Computed properties of AgGa4 (P-6m2)

AgGa4 was built from AgAl4 (P-6m2; itself made from Al by substitution) by replacing Al by Ga.

The geometry is from PBEsol (VASP, 450 eV cutoff) under symmetry constraints. Values from the machine-learned potential SevenNet-l3i5 follow a separate relaxation.

Computing times, on virtual CPUs of a shared server
Method | k-points | One run
PBEsol (VASP) | 12×12×2 | not given
r2SCAN (GPAW) | 12×12×2 | 3.6 min on 4 CPUs
SevenNet-l3i5 | n/a | under 1 s on 1 CPU
One run is the wall time to compute the 10-atom cell from scratch, at fixed geometry with those k-points, plus any analysis of its bands, orbitals and charges, which differs between methods.

A machine-learned potential finds that this structure, once disturbed, distorts and gains at least 9 meV per atom. The density of states is a broadened average over interpolated bands, and can be 20% or more from the value at the Fermi level itself.

The crystal is hexagonal, P-6m2 (No. 187), with a = 2.972 Å, c = 22.621 Å. Its sites are Ga 1a (0, 0, 0), 2g (0, 0, 0.1948), 2g (0, 0, 0.3964), 2i (2/3, 1/3, 0.2937), 1f (2/3, 1/3, 1/2); Ag 2i (2/3, 1/3, 0.0963).

Formation energy (eV/atom): PBEsol gives 0.011, SevenNet-l3i5 gives 0.029
Volume per atom (Å³): PBEsol gives 17.31, SevenNet-l3i5 gives 18.58
Density of states at E_F (states/eV per atom): PBEsol gives 0.33

It has no band gap in PBEsol, and the states at the Fermi level are mainly Ga p and Ga s.

At 0 K, SevenNet-l3i5 finds a vibration that is very soft or unstable.